Relaxed structures: AuTl3

In AuTl3, every Tl atom was replaced by Ga, In or Hg. Each began in the structure of AuTl3, and the atoms and the lattice relaxed within its symmetry.

AuTl3 (Pm-3n), unstable to distortion according to a learned potential, relaxed in r2SCAN (our DFT code):
{"group": "Pm-3n", "cell": {"a": 5.995}, "sites": [["Au", "2a", 0, 0, 0], ["Tl", "6c", 0, 0.5, 0.25]]}

AuTl3 (Pm-3n), unstable to distortion according to a learned potential, relaxed in PBE (VASP):
{"group": "Pm-3n", "cell": {"a": 6.079}, "sites": [["Au", "2a", 0, 0, 0], ["Tl", "6c", 0, 0.5, 0.25]]}

AuTl3 (Pm-3n), unstable to distortion according to a learned potential, relaxed in PBEsol (our DFT code):
{"group": "Pm-3n", "cell": {"a": 5.885}, "sites": [["Au", "2a", 0, 0, 0], ["Tl", "6c", 0, 0.5, 0.25]]}

AuTl3 (Pm-3n), unstable to distortion according to a learned potential, relaxed in r2SCAN+SOC (our DFT code):
{"group": "Pm-3n", "cell": {"a": 5.955}, "sites": [["Au", "2a", 0, 0, 0], ["Tl", "6c", 0, 0.5, 0.25]]}

AuTl3 (Pm-3n), unstable to distortion according to a learned potential, relaxed in optB88-vdW (SIESTA):
{"group": "Pm-3n", "cell": {"a": 6.075}, "sites": [["Au", "2a", 0, 0, 0], ["Tl", "6c", 0, 0.5, 0.25]]}

AuGa3 (Pm-3n), unstable to distortion according to a learned potential, relaxed in PBE (VASP):
{"group": "Pm-3n", "cell": {"a": 5.321}, "sites": [["Au", "2a", 0, 0, 0], ["Ga", "6c", 0, 0.5, 0.25]]}

AuGa3 (Pm-3n), unstable to distortion according to a learned potential, relaxed in PBEsol (our DFT code):
{"group": "Pm-3n", "cell": {"a": 5.201}, "sites": [["Au", "2a", 0, 0, 0], ["Ga", "6c", 0, 0.5, 0.25]]}

AuGa3 (Pm-3n), unstable to distortion according to a learned potential, relaxed in r2SCAN+SOC (our DFT code):
{"group": "Pm-3n", "cell": {"a": 5.222}, "sites": [["Au", "2a", 0, 0, 0], ["Ga", "6c", 0, 0.5, 0.25]]}

AuGa3 (Pm-3n), unstable to distortion according to a learned potential, relaxed in optB88-vdW (SIESTA):
{"group": "Pm-3n", "cell": {"a": 5.389}, "sites": [["Au", "2a", 0, 0, 0], ["Ga", "6c", 0, 0.5, 0.25]]}

AuIn3 (Pm-3n), unstable to distortion according to a learned potential, relaxed in PBE (VASP):
{"group": "Pm-3n", "cell": {"a": 5.832}, "sites": [["Au", "2a", 0, 0, 0], ["In", "6c", 0, 0.5, 0.25]]}

AuIn3 (Pm-3n), unstable to distortion according to a learned potential, relaxed in PBEsol (our DFT code):
{"group": "Pm-3n", "cell": {"a": 5.684}, "sites": [["Au", "2a", 0, 0, 0], ["In", "6c", 0, 0.5, 0.25]]}

AuIn3 (Pm-3n), unstable to distortion according to a learned potential, relaxed in r2SCAN+SOC (our DFT code):
{"group": "Pm-3n", "cell": {"a": 5.729}, "sites": [["Au", "2a", 0, 0, 0], ["In", "6c", 0, 0.5, 0.25]]}

AuIn3 (Pm-3n), unstable to distortion according to a learned potential, relaxed in optB88-vdW (SIESTA):
{"group": "Pm-3n", "cell": {"a": 5.867}, "sites": [["Au", "2a", 0, 0, 0], ["In", "6c", 0, 0.5, 0.25]]}

AuHg3 (Pm-3n), unstable to distortion according to a learned potential, relaxed in PBE (VASP):
{"group": "Pm-3n", "cell": {"a": 5.703}, "sites": [["Au", "2a", 0, 0, 0], ["Hg", "6c", 0, 0.5, 0.25]]}

AuHg3 (Pm-3n), unstable to distortion according to a learned potential, relaxed in PBEsol (our DFT code):
{"group": "Pm-3n", "cell": {"a": 5.508}, "sites": [["Au", "2a", 0, 0, 0], ["Hg", "6c", 0, 0.5, 0.25]]}

AuHg3 (Pm-3n), unstable to distortion according to a learned potential, relaxed in r2SCAN+SOC (our DFT code):
{"group": "Pm-3n", "cell": {"a": 5.565}, "sites": [["Au", "2a", 0, 0, 0], ["Hg", "6c", 0, 0.5, 0.25]]}

AuIn3 (Pm-3n), held on the lattice of AuTl3, relaxed in r2SCAN (our DFT code):
{"group": "Pm-3n", "cell": {"a": 5.995}, "sites": [["Au", "2a", 0, 0, 0], ["In", "6c", 0, 0.5, 0.25]]}

AuIn3 (Pm-3n), held on the lattice of AuTl3, relaxed in PBE (VASP):
{"group": "Pm-3n", "cell": {"a": 6.079}, "sites": [["Au", "2a", 0, 0, 0], ["In", "6c", 0, 0.5, 0.25]]}

AuIn3 (Pm-3n), held on the lattice of AuTl3, relaxed in PBEsol (our DFT code):
{"group": "Pm-3n", "cell": {"a": 5.885}, "sites": [["Au", "2a", 0, 0, 0], ["In", "6c", 0, 0.5, 0.25]]}

AuIn3 (Pm-3n), held on the lattice of AuTl3, relaxed in r2SCAN+SOC (our DFT code):
{"group": "Pm-3n", "cell": {"a": 5.955}, "sites": [["Au", "2a", 0, 0, 0], ["In", "6c", 0, 0.5, 0.25]]}

AuIn3 (Pm-3n), held on the lattice of AuTl3, relaxed in optB88-vdW (SIESTA):
{"group": "Pm-3n", "cell": {"a": 6.075}, "sites": [["Au", "2a", 0, 0, 0], ["In", "6c", 0, 0.5, 0.25]]}
